Relaxed structures: LiGaO2

Films of LiGaO2 with (11-20) faces were cut to different thicknesses. Each has the bulk's composition, and bare surfaces. Indices refer to the conventional cell of the ordered crystal (R-3m). On the cubic axes of the simpler crystal in which Li and Ga aren't told apart, (11-20) is of the type {110}. The in-plane lattice was held at the bulk's, and all atoms relaxed.

The (11-20) surface of LiGaO2 (R-3m), 4.4 Å film, relaxed in PBEsol (VASP):
12
Lattice="5.0963 0 0 -1.6685 4.7672 0 0 0 15.9161" pbc="T T F"
O 1.121 1.104 6.509
O 2.306 3.663 6.509
Ga 2.548 0 6.629
Li -0.834 2.384 6.624
Li 0 0 7.958
O 3.398 1.269 7.958
Ga 1.714 2.384 7.958
O 0.03 3.498 7.958
Ga 2.548 0 9.287
Li -0.834 2.384 9.292
O 1.121 1.104 9.408
O 2.306 3.663 9.408

The (11-20) surface of LiGaO2 (R-3m), 5.8 Å film, relaxed in PBEsol (VASP):
16
Lattice="5.0963 0 0 -1.6685 4.7672 0 0 0 17.3741" pbc="T T F"
O 1.076 1.075 6.487
O 2.352 3.692 6.487
Ga 2.548 0 6.725
Li -0.834 2.384 6.693
Ga 1.714 2.384 7.756
Li 0 0 7.855
O 3.316 1.26 7.971
O 0.111 3.507 7.971
O 0.946 1.123 9.403
O 2.482 3.644 9.403
Li -0.834 2.384 9.519
Ga 2.548 0 9.618
Ga 1.714 2.384 10.649
Li 0 0 10.681
O 3.186 1.309 10.887
O 0.241 3.459 10.887

The (11-20) surface of LiGaO2 (R-3m), 7.3 Å film, relaxed in PBEsol (VASP):
20
Lattice="5.0963 0 0 -1.6685 4.7672 0 0 0 18.8321" pbc="T T F"
O 1.094 1.101 6.507
O 2.334 3.666 6.507
Ga 2.548 0 6.665
Li -0.834 2.384 6.676
Li 0 0 7.864
Ga 1.714 2.384 7.871
O 3.364 1.223 7.959
O 0.064 3.545 7.959
Ga 2.548 0 9.416
O 1.039 1.21 9.416
Li -0.834 2.384 9.416
O 2.389 3.558 9.416
O 3.364 1.223 10.873
O 0.064 3.545 10.873
Li 0 0 10.968
Ga 1.714 2.384 10.961
Ga 2.548 0 12.167
Li -0.834 2.384 12.156
O 1.094 1.101 12.325
O 2.334 3.666 12.325

The (11-20) surface of LiGaO2 (R-3m), 8.7 Å film, relaxed in PBEsol (VASP):
24
Lattice="5.0963 0 0 -1.6685 4.7672 0 0 0 20.2901" pbc="T T F"
O 1.09 1.096 6.498
O 2.337 3.671 6.498
Ga 2.548 0 6.686
Li -0.834 2.384 6.693
Ga 1.714 2.384 7.834
Li 0 0 7.855
O 3.35 1.224 7.973
O 0.078 3.543 7.973
O 0.992 1.208 9.394
O 2.435 3.559 9.394
Ga 2.548 0 9.481
Li -0.834 2.384 9.459
Li 0 0 10.831
Ga 1.714 2.384 10.809
O 3.27 1.175 10.896
O 0.158 3.592 10.896
O 0.912 1.16 12.317
O 2.515 3.607 12.317
Li -0.834 2.384 12.435
Ga 2.548 0 12.456
Li 0 0 13.597
Ga 1.714 2.384 13.605
O 3.172 1.288 13.792
O 0.256 3.479 13.792
